MnGeVO4 (I212121)

The starting structure is that of Mn2GeO4 (Imma), with the Mn on one of its sites replaced by V.

VASP relaxed the atoms and the lattice in PBE+U, with PBE PAW potentials (O, V_pv, Mn_pv, Ge_d), a 520 eV cutoff, Gaussian smearing of 0.05 eV, U = 3.25 eV on V d, U = 3.9 eV on Mn d and 4×4×4 k-points along the computed cell's own vectors. r2SCAN was run once at that geometry, with no U, from the same starting spins. The spins are collinear and spin–orbit coupling is left out, so no moment has an orbital part. An atom's moment is the part within a sphere round it, so the atoms' moments needn't add up to the cell's. In a test, such moments on V to Ni lay typically 0.2 to 0.4 μB from measured ordered moments. In a test, a search of spin orders like the one below ended with antiparallel spins for three in four known antiferromagnets, and with parallel ones for seven in eight ferromagnets.

Computing times, on virtual CPUs of a shared Intel Xeon server
Method | k-points | Work | Runs | Total CPU time
PBE+U (VASP) | 4×4×4 | 1 cell of 28 atoms, relaxed | 6 | 6.6 h
r2SCAN (VASP) | 4×4×4 | 1 cell of 28 atoms, fixed geometry | 1 | 2.2 h
A total includes any relaxation, mostly from another method's geometry, and further runs for band edges, spin states, other properties or references, whose cells and meshes can differ.

The relaxed crystal lies within 0.1 Å of the higher symmetry Imma. In a test of crystals so near a higher symmetry, about one in twenty had stopped over 1 meV per atom short of its minimum. The PBE+U formation energy is against the pure elements, each relaxed by the same method but with no U on V or Mn. It includes the fitted corrections of Wang et al. (2021) that the Materials Project uses: −0.687 eV for each O, −1.700 eV for each V and −1.668 eV for each Mn. In a test on known compounds, such values lay typically 0.05 eV per atom from measured enthalpies, and over 0.18 in one case of ten. It doesn't show whether the crystal is stable against other compounds.

The crystal is orthorhombic, I212121 (No. 24), with a = 6.076 Å, b = 8.777 Å, c = 12.218 Å. These and the sites are of the conventional cell, and the computed one has 28 atoms.

Element | Site | Position | Spin moment in PBE+U (μB) | Spin moment in r2SCAN (μB)
O | 8d | 0.0044, 0.0006, 0.3727 | 0.00 | 0.00
O | 8d | 0.4901, 0.0000, 0.1258 | 0.01 | 0.00
O | 8d | 0.2497, 0.2455, 0.2577 | 0.01 | −0.02
O | 4b | 1/4, 0.2759, 0 | −0.02 | 0.04
O | 4b | 1/4, 0.7786, 0 | 0.00 | 0.00
V | 4c | 0, 1/4, 0.1241 | 2.64 | −2.52
V | 4c | 0, 1/4, 0.8741 | −2.61 | 2.48
Mn | 4a | 0.7426, 0, 1/4 | 4.58 | −4.46
Mn | 4b | 1/4, 0.5236, 0 | −4.61 | 4.52
Ge | 8d | 0.2473, 0.1140, 0.3697 | 0.00 | 0.00

Net spin moment of the 28-atom cell: PBE+U gives 0.00 μB, r2SCAN gives 0.03 μB
Formation energy: PBE+U gives −2.129 eV/atom
Volume: PBE+U gives 11.63 Å³ per atom

In PBE+U the state given has antiparallel spins that cancel, and a gap at the computed k-points. Its spins started with sizes of 3 μB on V and 5 μB on Mn. The crystal was first relaxed from a start with parallel spins, and two other patterns of signs were then tried at that geometry. The lower lay 113 meV per atom of Mn or V below the first state, so it was relaxed in its turn and is the one given. The first had parallel spins, with a net moment of 31.89 μB for this cell. An order that wasn't tried may lie lower. The relaxation kept the symmetry of the atoms and their starting spins. Any distortions of under 0.02 Å were then averaged out. The crystal started in the space group Imma and ended in I212121. That change may belong to this one state at 0 K, and need not be seen in a sample.